Relaxed structures: SbGaSe2Te

In SbGaSe2Te, every Ga atom was replaced by Sc or In. Each began in the structure of SbGaSe2Te, and the atoms and the lattice relaxed within its symmetry.

SbGaSe2Te (Cm), relaxed in r2SCAN+D3(BJ):
{"group": "Cm", "cell": {"a": 20.15, "b": 3.867, "c": 6.986, "beta": 100.42}, "sites": [["Ga", "2a", 0.0993, 0, 0.6654], ["Ga", "2a", 0.3917, 0, 0.8411], ["Sb", "2a", 0.0779, 0.5, 0.184], ["Sb", "2a", 0.4042, 0.5, 0.3226], ["Se", "2a", 0.0121, 0.5, 0.5162], ["Se", "2a", 0.1555, 0.5, 0.8678], ["Se", "2a", 0.1595, 0, 0.3781], ["Se", "2a", 0.4781, 0.5, 0.9636], ["Te", "2a", 0.313, 0, 0.1135], ["Te", "2a", 0.3213, 0.5, 0.6186]]}

SbGaSe2Te (Cm), relaxed in rVV10:
{"group": "Cm", "cell": {"a": 19.982, "b": 3.985, "c": 7.152, "beta": 101.11}, "sites": [["Ga", "2a", 0.1041, 0, 0.6695], ["Ga", "2a", 0.3869, 0, 0.837], ["Sb", "2a", 0.0794, 0.5, 0.1885], ["Sb", "2a", 0.4029, 0.5, 0.3177], ["Se", "2a", 0.0113, 0.5, 0.5148], ["Se", "2a", 0.1603, 0.5, 0.8737], ["Se", "2a", 0.1649, 0, 0.3822], ["Se", "2a", 0.4785, 0.5, 0.9659], ["Te", "2a", 0.3076, 0, 0.1104], ["Te", "2a", 0.3168, 0.5, 0.6111]]}

SbGaSe2Te (Cm), relaxed in HSE06+D3(BJ) (doubtful: it relaxed to a cell whose proportions differ from the given one's by over 8%):
{"group": "Cm", "cell": {"a": 18.655, "b": 3.881, "c": 6.882, "beta": 96.65}, "sites": [["Ga", "2a", 0.0944, 0.5, 0.203], ["Ga", "2a", 0.4173, 0.5, 0.3008], ["Sb", "2a", 0.1018, 0, 0.6984], ["Sb", "2a", 0.4125, 0, 0.805], ["Se", "2a", 0.0007, 0.5, 0.4652], ["Se", "2a", 0.0097, 0, 0.0405], ["Se", "2a", 0.3374, 0.5, 0.5976], ["Se", "2a", 0.343, 0, 0.1281], ["Te", "2a", 0.1817, 0, 0.3787], ["Te", "2a", 0.1887, 0.5, 0.9119]]}

SbScSe2Te (Cm), relaxed in r2SCAN+D3(BJ):
{"group": "Cm", "cell": {"a": 19.669, "b": 3.962, "c": 7.191, "beta": 95.53}, "sites": [["Sb", "2a", 0.1093, 0, 0.7007], ["Sb", "2a", 0.4092, 0, 0.8043], ["Sc", "2a", 0.0856, 0.5, 0.2081], ["Sc", "2a", 0.4207, 0.5, 0.2968], ["Se", "2a", 0.01, 0, 0.0345], ["Se", "2a", 0.3418, 0.5, 0.6069], ["Se", "2a", 0.3449, 0, 0.1143], ["Se", "2a", 0.4989, 0, 0.4685], ["Te", "2a", 0.1811, 0, 0.3816], ["Te", "2a", 0.1858, 0.5, 0.9134]]}

SbScSe2Te (Cm), relaxed in rVV10:
{"group": "Cm", "cell": {"a": 19.65, "b": 4.033, "c": 7.292, "beta": 95.75}, "sites": [["Sb", "2a", 0.1112, 0, 0.7023], ["Sb", "2a", 0.4068, 0, 0.8017], ["Sc", "2a", 0.0869, 0.5, 0.2087], ["Sc", "2a", 0.4197, 0.5, 0.2963], ["Se", "2a", 0.0102, 0, 0.0345], ["Se", "2a", 0.338, 0.5, 0.601], ["Se", "2a", 0.3425, 0, 0.1181], ["Se", "2a", 0.4993, 0, 0.4692], ["Te", "2a", 0.1837, 0, 0.3796], ["Te", "2a", 0.1891, 0.5, 0.9177]]}

SbScSe2Te (Cm), relaxed in HSE06+D3(BJ):
{"group": "Cm", "cell": {"a": 18.976, "b": 3.906, "c": 7.085, "beta": 95.65}, "sites": [["Sb", "2a", 0.0923, 0.5, 0.1966], ["Sb", "2a", 0.3898, 0.5, 0.2991], ["Sc", "2a", 0.0813, 0, 0.7021], ["Sc", "2a", 0.4118, 0, 0.7927], ["Se", "2a", 0.0005, 0.5, 0.5281], ["Se", "2a", 0.1597, 0.5, 0.8859], ["Se", "2a", 0.1628, 0, 0.3946], ["Se", "2a", 0.4903, 0.5, 0.9685], ["Te", "2a", 0.3101, 0, 0.0858], ["Te", "2a", 0.314, 0.5, 0.6173]]}

SbInSe2Te (Cm), relaxed in r2SCAN+D3(BJ):
{"group": "Cm", "cell": {"a": 19.776, "b": 4.058, "c": 7.115, "beta": 96.86}, "sites": [["In", "2a", 0.0931, 0.5, 0.2002], ["In", "2a", 0.4172, 0.5, 0.3047], ["Sb", "2a", 0.1044, 0, 0.6951], ["Sb", "2a", 0.4115, 0, 0.8095], ["Se", "2a", 0.0015, 0.5, 0.4763], ["Se", "2a", 0.0084, 0, 0.0268], ["Se", "2a", 0.3404, 0.5, 0.6152], ["Se", "2a", 0.3422, 0, 0.1157], ["Te", "2a", 0.1828, 0, 0.3871], ["Te", "2a", 0.186, 0.5, 0.8986]]}

SbInSe2Te (Cm), relaxed in rVV10:
{"group": "Cm", "cell": {"a": 19.567, "b": 4.164, "c": 7.27, "beta": 97.23}, "sites": [["In", "2a", 0.0863, 0, 0.6964], ["In", "2a", 0.4028, 0, 0.7989], ["Sb", "2a", 0.0908, 0.5, 0.193], ["Sb", "2a", 0.3937, 0.5, 0.3032], ["Se", "2a", 0.1633, 0.5, 0.8864], ["Se", "2a", 0.165, 0, 0.3867], ["Se", "2a", 0.4917, 0.5, 0.9748], ["Se", "2a", 0.4984, 0, 0.5214], ["Te", "2a", 0.3089, 0, 0.1008], ["Te", "2a", 0.3117, 0.5, 0.6095]]}

SbInSe2Te (Cm), relaxed in HSE06+D3(BJ):
{"group": "Cm", "cell": {"a": 19.032, "b": 4.011, "c": 7.009, "beta": 97.12}, "sites": [["In", "2a", 0.0855, 0, 0.6955], ["In", "2a", 0.4042, 0, 0.7994], ["Sb", "2a", 0.09, 0.5, 0.1914], ["Sb", "2a", 0.3942, 0.5, 0.3044], ["Se", "2a", 0.1628, 0.5, 0.8867], ["Se", "2a", 0.1644, 0, 0.3855], ["Se", "2a", 0.4917, 0.5, 0.9745], ["Se", "2a", 0.4986, 0, 0.5225], ["Te", "2a", 0.3095, 0, 0.1006], ["Te", "2a", 0.3119, 0.5, 0.6105]]}

SbInSe2Te (Cm), held on the lattice of SbGaSe2Te, relaxed in r2SCAN+D3(BJ):
{"group": "Cm", "cell": {"a": 20.149, "b": 3.866, "c": 6.986, "beta": 100.4}, "sites": [["In", "2a", 0.0926, 0.5, 0.211], ["In", "2a", 0.4171, 0.5, 0.2913], ["Sb", "2a", 0.1068, 0, 0.7135], ["Sb", "2a", 0.41, 0, 0.791], ["Se", "2a", 0.0002, 0.5, 0.4818], ["Se", "2a", 0.0095, 0, 0.0199], ["Se", "2a", 0.3361, 0.5, 0.5851], ["Se", "2a", 0.341, 0, 0.09], ["Te", "2a", 0.1836, 0, 0.4135], ["Te", "2a", 0.1905, 0.5, 0.932]]}

SbInSe2Te (Cm), held on the lattice of SbGaSe2Te, relaxed in rVV10:
{"group": "Cm", "cell": {"a": 19.983, "b": 3.985, "c": 7.154, "beta": 101.1}, "sites": [["In", "2a", 0.0864, 0, 0.7049], ["In", "2a", 0.4031, 0, 0.794], ["Sb", "2a", 0.091, 0.5, 0.208], ["Sb", "2a", 0.3928, 0.5, 0.2895], ["Se", "2a", 0.0003, 0.5, 0.5151], ["Se", "2a", 0.163, 0.5, 0.9085], ["Se", "2a", 0.1683, 0, 0.4108], ["Se", "2a", 0.49, 0.5, 0.9803], ["Te", "2a", 0.3054, 0, 0.0739], ["Te", "2a", 0.3123, 0.5, 0.586]]}

SbInSe2Te (Cm), held on the lattice of SbGaSe2Te, relaxed in HSE06+D3(BJ) (doubtful: it relaxed to a cell whose proportions differ from the given one's by over 8%):
{"group": "Cm", "cell": {"a": 18.664, "b": 3.879, "c": 6.879, "beta": 96.75}, "sites": [["In", "2a", 0.0874, 0, 0.6955], ["In", "2a", 0.4026, 0, 0.7994], ["Sb", "2a", 0.0913, 0.5, 0.1933], ["Sb", "2a", 0.3924, 0.5, 0.303], ["Se", "2a", 0.167, 0.5, 0.8872], ["Se", "2a", 0.1694, 0, 0.3882], ["Se", "2a", 0.4917, 0.5, 0.9782], ["Se", "2a", 0.4987, 0, 0.5192], ["Te", "2a", 0.3049, 0, 0.0971], ["Te", "2a", 0.3072, 0.5, 0.6097]]}
